Relaxed structures: Co3Ni2Si10

A uniaxial stress strained Co3Ni2Si10 along [100]. Positive strain is tensile. Indices refer to the conventional cell of the ordered crystal (Immm). On the cubic axes of the simpler crystal in which Co and Ni aren't told apart, [100] is of the type <110>. The atoms and the rest of the lattice relaxed, so that the only stress is the imposed one.

Co3Ni2Si10 (Immm), relaxed in MS2 (VASP):
{"group": "Immm", "cell": {"a": 3.752, "b": 5.342, "c": 18.882}, "sites": [["Co", "2b", 0, 0.5, 0.5], ["Co", "4j", 0, 0.5, 0.1016], ["Ni", "4j", 0, 0.5, 0.299], ["Si", "4g", 0, 0.2538, 0], ["Si", "8l", 0, 0.2501, 0.4018], ["Si", "8l", 0, 0.2501, 0.1987]]}

Co3Ni2Si10 (Immm), -1.2% uniaxial strain along [100], relaxed in PBE (VASP):
{"group": "Immm", "cell": {"a": 3.748, "b": 5.419, "c": 19.032}, "sites": [["Co", "2b", 0, 0.5, 0.5], ["Co", "4j", 0, 0.5, 0.1014], ["Ni", "4j", 0, 0.5, 0.2993], ["Si", "4g", 0, 0.2539, 0], ["Si", "8l", 0, 0.2503, 0.402], ["Si", "8l", 0, 0.252, 0.1986]]}

Co3Ni2Si10 (Immm), +1.2% uniaxial strain along [100], relaxed in PBE (VASP):
{"group": "Immm", "cell": {"a": 3.839, "b": 5.344, "c": 19.036}, "sites": [["Co", "2a", 0, 0, 0], ["Co", "4i", 0, 0, 0.3987], ["Ni", "4i", 0, 0, 0.2007], ["Si", "4h", 0, 0.2492, 0.5], ["Si", "8l", 0, 0.2511, 0.3015], ["Si", "8l", 0, 0.2526, 0.0979]]}

Co3Ni2Si10 (Immm), +2.4% uniaxial strain along [100], relaxed in PBE (VASP):
{"group": "Immm", "cell": {"a": 3.885, "b": 5.311, "c": 19.034}, "sites": [["Co", "2b", 0, 0.5, 0.5], ["Co", "4j", 0, 0.5, 0.1012], ["Ni", "4j", 0, 0.5, 0.2993], ["Si", "4g", 0, 0.2493, 0], ["Si", "8l", 0, 0.2461, 0.4021], ["Si", "8l", 0, 0.2476, 0.1984]]}

Co3Ni2Si10 (Immm), +2.4% uniaxial strain along [100], relaxed in MS2 (VASP):
{"group": "Immm", "cell": {"a": 3.843, "b": 5.258, "c": 18.877}, "sites": [["Co", "2a", 0, 0, 0], ["Co", "4i", 0, 0, 0.3986], ["Ni", "4i", 0, 0, 0.201], ["Si", "4h", 0, 0.2503, 0.5], ["Si", "8l", 0, 0.2533, 0.3015], ["Si", "8l", 0, 0.2534, 0.0981]]}

Co3Ni2Si10 (Immm), +2.4% uniaxial strain along [100], other dimensions held, relaxed in PBE (VASP):
{"group": "Immm", "cell": {"a": 3.885, "b": 5.38, "c": 19.036}, "sites": [["Co", "2b", 0, 0.5, 0.5], ["Co", "4j", 0, 0.5, 0.1013], ["Ni", "4j", 0, 0.5, 0.2993], ["Si", "4g", 0, 0.2493, 0], ["Si", "8l", 0, 0.2459, 0.4022], ["Si", "8l", 0, 0.2476, 0.1984]]}
